Computed properties of Zr2Ti2Si3 (C2/m)

This crystal was built from Zr2Ti2C3 (C2/m) by replacing C by Si.

How was it computed?
r2SCAN: meta-GGA DFT (VASP), gave the structure
PBEsol: plane-wave DFT (VASP), relaxed for itself
PET-OMat-S: machine-learned potential, relaxed for itself

Computing times, on virtual CPUs of a shared Intel Xeon server
Method | k-points | One run
r2SCAN (VASP) | 12×12×7 | 3 min on 12 CPUs
PBEsol (VASP) | 12×12×7 | 2.6 min on 6 CPUs
PET-OMat-S | n/a | under 1 s on 1 CPU
One run is the wall time to compute the 7-atom cell from scratch, at fixed geometry with those k-points, plus any analysis of its bands, orbitals and charges, which differs between methods.

The cell's proportions changed by 46% as it relaxed. The density of states is a broadened average over interpolated bands, and can be 20% or more from the value at the Fermi level itself.

Where are the atoms?
Monoclinic, C2/m (No. 12), with a = 9.969 Å, b = 3.664 Å, c = 7.029 Å, β = 112.0°
Si 2a (0, 0, 0), 4i (0.670, 0, 0.209)
Ti 4i (0.124, 0, 0.434)
Zr 4i (0.373, 0, 0.207)

What does the calculation predict?
Property | r2SCAN | PBEsol | PET-OMat-S
Formation energy (eV/atom) | −0.634 | −0.680 | −0.630
Volume per atom (Å³) | 17.00 | 16.63 | 17.02
Bulk modulus (GPa) | n/a | n/a | 128
Density of states at E_F (states/eV per atom) | 0.60 | 0.66 | n/a

It has no band gap in r2SCAN, and the states at the Fermi level are mainly Ti d and Zr d.

What is known of its stability?
At 0 K, PET-OMat-S finds no imaginary vibration in a supercell of 56 atoms.